HfTa2Mn3 (I4/mmm)

This crystal was modelled from HfTa2Mn3 (P4/mmm) by rearranging the Hf and Ta atoms into a pattern of space group I4/mmm.

GPAW relaxed the cell in PBEsol, with GPAW's PBE PAW data sets, plane waves to 450 eV, Gaussian smearing of 0.1 eV. That geometry also served for r2SCAN (VASP). A copy was also relaxed with the machine-learned potential MACE-MPA-0.

Computing times, on virtual CPUs of a shared Intel Xeon server
Method | k-points | One run
PBEsol (GPAW) | 7×7×7 | 12 min on 8 CPUs
r2SCAN (VASP) | 7×7×7 | not given
MS-PBEl (VASP) | 7×7×7 | not given
MACE-MPA-0 | n/a | under 1 s on 1 CPU
PBEsol+DMFT (w2dynamics) | 8×8×8 | not given
One run is the wall time to compute the 12-atom cell from scratch, at fixed geometry with those k-points, plus any analysis of its bands, orbitals and charges, which differs between methods. DMFT's k-points and times are for primitive cells, which can have fewer atoms, and one run covers its bands and all the iterations of its loop.

The formation energy's elemental references include antiferromagnetic fcc Mn. The spins were started parallel, and another order may lie lower. The k-mesh alone can make changes of about 3% in the density of states, so its trend here is hardly resolved.

{"space_group": "I4/mmm (No. 139)", "abc_angstrom": [4.323, 4.323, 18.363], "angles": [90, 90, 90], "sites": [["Mn", "8g", 0, 0.5, 0.0811], ["Mn", "4d", 0, 0.5, 0.25], ["Hf", "4e", 0, 0, 0.3336], ["Ta", "4e", 0, 0, 0.1663], ["Ta", "2a", 0, 0, 0], ["Ta", "2b", 0, 0, 0.5]]}

Formation energy (eV/atom): PBEsol gives −0.236, MACE-MPA-0 gives −0.263
Spin moment per atom (μB): PBEsol gives 0.06, r2SCAN gives 0.07
Volume per atom (Å³): PBEsol gives 14.30, MACE-MPA-0 gives 14.73
Bulk modulus (GPa): MACE-MPA-0 gives 217

It has no band gap in PBEsol, and the states at the Fermi level are mainly Mn d. Dynamical mean-field theory (PBEsol+DMFT in w2dynamics; U = 6 eV and J = 0.76 eV on Mn d) describes the paramagnet at 600 K. Such results depend on U and J. The paramagnet is a Fermi liquid. It has a mass enhancement of 1.3 and no large unscreened d moment.

At 0 K, MACE-MPA-0 finds no imaginary vibration in a supercell of 48 atoms. In PBEsol another ordering, of space group P4/mmm, lies 5 meV/atom lower.